Li2CaSi (Pm-3m)

This crystal was built from Li2CaSi (Fm-3m) by rearranging the Si and Ca atoms into a pattern of space group Pm-3m.

Method
The geometry is from PBE (GPAW, 500 eV cutoff) under symmetry constraints. Values from the machine-learned potential MACE-MPA-0 follow a separate relaxation.

Computing times, on virtual CPUs of a shared server
Method | k-points | One run
PBE (GPAW) | 5×5×5 | 1.8 min on 2 CPUs
TPSS (VASP) | 5×5×5 | not given
MACE-MPA-0 | n/a | under 1 s on 1 CPU
One run is the wall time to compute the 16-atom cell from scratch, at fixed geometry with those k-points, plus any analysis of its bands, orbitals and charges, which differs between methods.

The density of states is a broadened average over interpolated bands, and can be 20% or more from the value at the Fermi level itself.

Properties
Formation energy (eV/atom): PBE gives −0.073, MACE-MPA-0 gives −0.094
Volume per atom (Å³): PBE gives 20.18, MACE-MPA-0 gives 20.22
Bulk modulus (GPa): MACE-MPA-0 gives 32
Density of states within 0.4 eV of E_F (states/eV per atom): PBE gives 0.45

It has no band gap in PBE.

Experiment
A sample of this composition has been made, with a cell that fits Pmmn (Stoiber et al., 2017).

Stability
At 0 K, PBE finds no imaginary vibration at the zone centre, though MACE-MPA-0 finds it unstable, with imaginary vibration at the zone centre (down to 63i cm⁻¹). In PBE another ordering, of space group Fm-3m, lies 249 meV/atom lower.

Structure
data_Li2CaSi
_symmetry_space_group_name_H-M 'Pm-3m'
_symmetry_Int_Tables_number 221
_cell_length_a 6.86
_cell_length_b 6.86
_cell_length_c 6.86
_cell_angle_alpha 90
_cell_angle_beta 90
_cell_angle_gamma 90
loop_
_atom_site_label
_atom_site_fract_x
_atom_site_fract_y
_atom_site_fract_z
Li1 0.2083 0.2083 0.2083
Si1 0 0 0.5
Ca1 0.5 0.5 0.5
Ca2 0 0.5 0.5
Si2 0 0 0